Relaxed structures: Sr2Ca2SbBiO

In Sr2Ca2SbBiO, every Sb atom was replaced by P or As. Each began in the structure of Sr2Ca2SbBiO, and the atoms and the lattice relaxed within its symmetry.

Sr2Ca2SbBiO (I4mm), relaxed in HSE06 (VASP):
{"group": "I4mm", "cell": {"a": 4.813, "c": 17.114}, "sites": [["Bi", "2a", 0, 0, 0.2017], ["Ca", "4b", 0, 0.5, 0.3379], ["O", "2a", 0, 0, 0.8401], ["Sb", "2a", 0, 0, 0.47], ["Sr", "2a", 0, 0, 0.6694], ["Sr", "2a", 0, 0, 0.9996]]}

Sr2Ca2SbBiO (I4mm), relaxed in PBEsol (VASP):
{"group": "I4mm", "cell": {"a": 4.769, "c": 16.921}, "sites": [["Bi", "2a", 0, 0, 0.2017], ["Ca", "4b", 0, 0.5, 0.3379], ["O", "2a", 0, 0, 0.8397], ["Sb", "2a", 0, 0, 0.4701], ["Sr", "2a", 0, 0, 0.6699], ["Sr", "2a", 0, 0, 0.9997]]}

Sr2Ca2PBiO (I4mm), relaxed in PBEsol (VASP):
{"group": "I4mm", "cell": {"a": 4.646, "c": 16.609}, "sites": [["Bi", "2a", 0, 0, 0.2015], ["Ca", "4b", 0, 0.5, 0.3433], ["O", "2a", 0, 0, 0.8502], ["P", "2a", 0, 0, 0.4644], ["Sr", "2a", 0, 0, 0.6543], ["Sr", "2a", 0, 0, 0.9997]]}

Sr2Ca2PBiO (I4mm), relaxed in r2SCAN (VASP):
{"group": "I4mm", "cell": {"a": 4.693, "c": 16.758}, "sites": [["Bi", "2a", 0, 0, 0.2016], ["Ca", "4b", 0, 0.5, 0.3432], ["O", "2a", 0, 0, 0.8499], ["P", "2a", 0, 0, 0.4645], ["Sr", "2a", 0, 0, 0.6547], ["Sr", "2a", 0, 0, 0.9995]]}

Sr2Ca2AsBiO (I4mm), relaxed in PBEsol (VASP):
{"group": "I4mm", "cell": {"a": 4.679, "c": 16.702}, "sites": [["As", "2a", 0, 0, 0.4662], ["Bi", "2a", 0, 0, 0.2016], ["Ca", "4b", 0, 0.5, 0.3417], ["O", "2a", 0, 0, 0.8479], ["Sr", "2a", 0, 0, 0.6584], ["Sr", "2a", 0, 0, 0.9993]]}

Sr2Ca2AsBiO (I4mm), held on the lattice of Sr2Ca2SbBiO, relaxed in HSE06 (VASP):
{"group": "I4mm", "cell": {"a": 4.813, "c": 17.115}, "sites": [["As", "2a", 0, 0, 0.4653], ["Bi", "2a", 0, 0, 0.2018], ["Ca", "4b", 0, 0.5, 0.3422], ["O", "2a", 0, 0, 0.8504], ["Sr", "2a", 0, 0, 0.657], ["Sr", "2a", 0, 0, 0.9978]]}

Sr2Ca2AsBiO (I4mm), held on the lattice of Sr2Ca2SbBiO, relaxed in PBEsol (VASP):
{"group": "I4mm", "cell": {"a": 4.769, "c": 16.921}, "sites": [["As", "2a", 0, 0, 0.4653], ["Bi", "2a", 0, 0, 0.2019], ["Ca", "4b", 0, 0.5, 0.342], ["O", "2a", 0, 0, 0.8494], ["Sr", "2a", 0, 0, 0.658], ["Sr", "2a", 0, 0, 0.9981]]}

Sr2Ca2AsBiO (I4mm), held on the lattice of Sr2Ca2SbBiO, relaxed in r2SCAN (VASP):
{"group": "I4mm", "cell": {"a": 4.82, "c": 17.097}, "sites": [["As", "2a", 0, 0, 0.4652], ["Bi", "2a", 0, 0, 0.2021], ["Ca", "4b", 0, 0.5, 0.3421], ["O", "2a", 0, 0, 0.8495], ["Sr", "2a", 0, 0, 0.6579], ["Sr", "2a", 0, 0, 0.9979]]}
